Trigonal Pt3SnPbTeS from first principles

Pt3SnPbTeS was built from Pt3Pb2TeS (R3m; itself made from Ni3Pb2SeS by substitution) by making a 1 + 1 superlattice of Pb and Sn (0001) planes.

PBE: plane-wave DFT (VASP), gave the structure
MACE-MPA-0: machine-learned potential, relaxed for itself

Computing times, on virtual CPUs of a shared server
Method | k-points | One run
PBE (VASP) | 5×5×5 | not given
SCAN (GPAW) | 5×5×5 | 5.9 min on 2 CPUs
MACE-MPA-0 | n/a | under 1 s on 1 CPU
One run is the wall time to compute the 7-atom cell from scratch, at fixed geometry with those k-points, plus any analysis of its bands, orbitals and charges, which differs between methods.

A machine-learned potential finds that this structure, once disturbed, distorts and gains at least 9 meV per atom. The formation energy's elemental references include the S8 molecule.

The crystal is trigonal, R3m (No. 160, hexagonal axes), with a = 6.417 Å, c = 13.943 Å. Its sites are S 3a (0, 0, 0.2838); Te 3a (0, 0, 0.7208); Pt 9b (0.3096, 0.1548, 0.1735); Sn 3a (0, 0, 0.9812); Pb 3a (0, 0, 0.4937).

At 0 K, MACE-MPA-0 finds it unstable against strain.

Property | PBE | MACE-MPA-0
Formation energy (eV/atom) | −0.299 | −0.276
Volume per atom (Å³) | 23.68 | 23.73

Local-orbital PBEsol in the program SIESTA disagrees on the volume per atom, giving 21.49 Å³.